Relaxed structures: EuSnN2

Biaxial strain was applied to EuSnN2 in the (0001) plane. Positive strain is tensile. Indices refer to the conventional cell of the ordered crystal (P3m1). The atoms and the rest of the lattice relaxed, so that the only stress is the imposed one.

EuSnN2 (P3m1), -0.8% biaxial strain in the (0001) plane, spin-polarized, relaxed in PBE (VASP):
{"group": "P3m1", "cell": {"a": 3.725, "c": 6.078}, "sites": [["Eu", "1c", "2/3", "1/3", 0.9899], ["N", "1a", 0, 0, 0.8464], ["N", "1c", "2/3", "1/3", 0.4054], ["Sn", "1a", 0, 0, 0.5083]]}

EuSnN2 (P3m1), +0.8% biaxial strain in the (0001) plane, spin-polarized, relaxed in PBE (VASP):
{"group": "P3m1", "cell": {"a": 3.785, "c": 5.958}, "sites": [["Eu", "1c", "2/3", "1/3", 0.9863], ["N", "1a", 0, 0, 0.8505], ["N", "1c", "2/3", "1/3", 0.4079], ["Sn", "1a", 0, 0, 0.5053]]}

EuSnN2 (P3m1), +1.6% biaxial strain in the (0001) plane, spin-polarized, relaxed in PBE (VASP):
{"group": "P3m1", "cell": {"a": 3.815, "c": 5.897}, "sites": [["Eu", "1c", "2/3", "1/3", 0.9843], ["N", "1a", 0, 0, 0.8527], ["N", "1c", "2/3", "1/3", 0.4093], ["Sn", "1a", 0, 0, 0.5037]]}

EuSnN2 (P3m1), +1.6% biaxial strain in the (0001) plane, other dimensions held, spin-polarized, relaxed in PBE (VASP):
{"group": "P3m1", "cell": {"a": 3.815, "c": 6.017}, "sites": [["Eu", "1c", "2/3", "1/3", 0.985], ["N", "1a", 0, 0, 0.8503], ["N", "1c", "2/3", "1/3", 0.4076], ["Sn", "1a", 0, 0, 0.507]]}
